Relaxed structures: MgAg5Zn2

In MgAg5Zn2, every Mg atom was replaced by Al, Cd or Hg. Each began in the structure of MgAg5Zn2, and the atoms and the lattice relaxed within its symmetry.

MgAg5Zn2 (I4/mmm), unstable to distortion according to a learned potential, relaxed in PBEsol (VASP):
{"group": "I4/mmm", "cell": {"a": 6.47, "c": 6.165}, "sites": [["Ag", "2b", 0, 0, 0.5], ["Ag", "8f", 0.25, 0.25, 0.25], ["Mg", "2a", 0, 0, 0], ["Zn", "4c", 0, 0.5, 0]]}

AlAg5Zn2 (I4/mmm), unstable to distortion according to a learned potential, relaxed in PBEsol (VASP):
{"group": "I4/mmm", "cell": {"a": 6.351, "c": 6.255}, "sites": [["Ag", "2b", 0, 0, 0.5], ["Ag", "8f", 0.25, 0.25, 0.25], ["Al", "2a", 0, 0, 0], ["Zn", "4c", 0, 0.5, 0]]}

CdAg5Zn2 (I4/mmm), relaxed in PBEsol (VASP):
{"group": "I4/mmm", "cell": {"a": 6.509, "c": 6.2}, "sites": [["Ag", "2b", 0, 0, 0.5], ["Ag", "8f", 0.25, 0.25, 0.25], ["Cd", "2a", 0, 0, 0], ["Zn", "4c", 0, 0.5, 0]]}

HgAg5Zn2 (I4/mmm), unstable to distortion according to a learned potential, relaxed in PBEsol (VASP):
{"group": "I4/mmm", "cell": {"a": 6.518, "c": 6.255}, "sites": [["Ag", "2b", 0, 0, 0.5], ["Ag", "8f", 0.25, 0.25, 0.25], ["Hg", "2a", 0, 0, 0], ["Zn", "4c", 0, 0.5, 0]]}

AlAg5Zn2 (I4/mmm), held on the lattice of MgAg5Zn2, relaxed in r2SCAN (VASP):
{"group": "I4/mmm", "cell": {"a": 6.519, "c": 6.233}, "sites": [["Ag", "2b", 0, 0, 0.5], ["Ag", "8f", 0.25, 0.25, 0.25], ["Al", "2a", 0, 0, 0], ["Zn", "4c", 0, 0.5, 0]]}

AlAg5Zn2 (I4/mmm), held on the lattice of MgAg5Zn2, relaxed in PBEsol (VASP):
{"group": "I4/mmm", "cell": {"a": 6.47, "c": 6.165}, "sites": [["Ag", "2b", 0, 0, 0.5], ["Ag", "8f", 0.25, 0.25, 0.25], ["Al", "2a", 0, 0, 0], ["Zn", "4c", 0, 0.5, 0]]}
